Relaxed structures: Ga3AlN4

One point defect at a time was put into Ga3AlN4: Al vacancy; Ga-on-Al antisite; Al-on-Ga antisite. The perfect cell has 32 atoms. Its lattice was held, and the atoms relaxed.

A neutral Al-on-Ga antisite in Ga3AlN4 (P-43m), 32-atom cell, relaxed in PBEsol (Quantum ESPRESSO):
{"group": "I-42m", "cell": {"a": 8.936, "c": 8.936}, "sites": [["Al", "2a", 0, 0, 0], ["Al", "8i", 0.2494, 0.2494, 0.9998], ["Ga", "2b", 0, 0, 0.5], ["Ga", "4c", 0, 0.5, 0], ["Ga", "16j", 0.0001, 0.2493, 0.7508], ["N", "8i", 0.1245, 0.1245, 0.8808], ["N", "8i", 0.1278, 0.1278, 0.3775], ["N", "16j", 0.1274, 0.3721, 0.6228]]}
